Relaxed structures: Ge2Bi2Te5

Biaxial strain was applied to Ge2Bi2Te5 in the (100) plane. Positive strain is tensile. Indices refer to the conventional cell of the ordered crystal (Cm). The atoms and the rest of the lattice relaxed, so that the only stress is the imposed one.

Ge2Bi2Te5 (Cm), -2% biaxial strain in the (100) plane, relaxed in PBE (VASP):
{"group": "Cm", "cell": {"a": 13.725, "b": 6.09, "c": 9.563, "beta": 132.48}, "sites": [["Bi", "2a", 0.1743, 0.5, 0.7826], ["Bi", "2a", 0.312, 0, 0.2109], ["Ge", "2a", 0.0736, 0, 0.3548], ["Ge", "2a", 0.4889, 0, 0.9841], ["Te", "2a", 0.0076, 0, 0.0113], ["Te", "2a", 0.1047, 0.5, 0.398], ["Te", "2a", 0.2256, 0, 0.8172], ["Te", "2a", 0.3132, 0.5, 0.2224], ["Te", "2a", 0.4001, 0, 0.6187]]}

Ge2Bi2Te5 (Cm), -1% biaxial strain in the (100) plane, relaxed in PBE (VASP):
{"group": "Cm", "cell": {"a": 13.781, "b": 6.152, "c": 9.661, "beta": 133.11}, "sites": [["Bi", "2a", 0.1759, 0.5, 0.7842], ["Bi", "2a", 0.3135, 0, 0.213], ["Ge", "2a", 0.0755, 0, 0.355], ["Ge", "2a", 0.4872, 0, 0.9828], ["Te", "2a", 0.0068, 0, 0.0122], ["Te", "2a", 0.1053, 0.5, 0.3989], ["Te", "2a", 0.2232, 0, 0.8175], ["Te", "2a", 0.3126, 0.5, 0.2177], ["Te", "2a", 0.3999, 0, 0.6187]]}

Ge2Bi2Te5 (Cm), +1% biaxial strain in the (100) plane, relaxed in PBE (VASP):
{"group": "Cm", "cell": {"a": 13.91, "b": 6.276, "c": 9.857, "beta": 134.24}, "sites": [["Bi", "2a", 0.1783, 0.5, 0.7871], ["Bi", "2a", 0.3152, 0, 0.2115], ["Ge", "2a", 0.0781, 0, 0.3554], ["Ge", "2a", 0.485, 0, 0.9778], ["Te", "2a", 0.0056, 0, 0.0152], ["Te", "2a", 0.1061, 0.5, 0.403], ["Te", "2a", 0.2203, 0, 0.8183], ["Te", "2a", 0.3119, 0.5, 0.2123], ["Te", "2a", 0.3996, 0, 0.6195]]}

Ge2Bi2Te5 (Cm), +2% biaxial strain in the (100) plane, relaxed in PBE (VASP):
{"group": "Cm", "cell": {"a": 13.97, "b": 6.338, "c": 9.93, "beta": 134.56}, "sites": [["Bi", "2a", 0.1077, 0, 0.7924], ["Bi", "2a", 0.3909, 0.5, 0.2119], ["Ge", "2a", 0.0104, 0.5, 0.0257], ["Ge", "2a", 0.2232, 0.5, 0.6441], ["Te", "2a", 0.1007, 0.5, 0.7894], ["Te", "2a", 0.2002, 0, 0.5933], ["Te", "2a", 0.2785, 0.5, 0.3794], ["Te", "2a", 0.4008, 0, 0.1814], ["Te", "2a", 0.4875, 0.5, 0.9824]]}

Ge2Bi2Te5 (Cm), +2% biaxial strain in the (100) plane, other dimensions held, relaxed in PBE (VASP):
{"group": "Cm", "cell": {"a": 13.971, "b": 6.338, "c": 9.954, "beta": 134.26}, "sites": [["Bi", "2a", 0.1782, 0.5, 0.7865], ["Bi", "2a", 0.3149, 0, 0.208], ["Ge", "2a", 0.0767, 0, 0.3539], ["Ge", "2a", 0.485, 0, 0.9744], ["Te", "2a", 0.0063, 0, 0.0189], ["Te", "2a", 0.1054, 0.5, 0.4055], ["Te", "2a", 0.2218, 0, 0.8217], ["Te", "2a", 0.3109, 0.5, 0.2087], ["Te", "2a", 0.4009, 0, 0.6225]]}
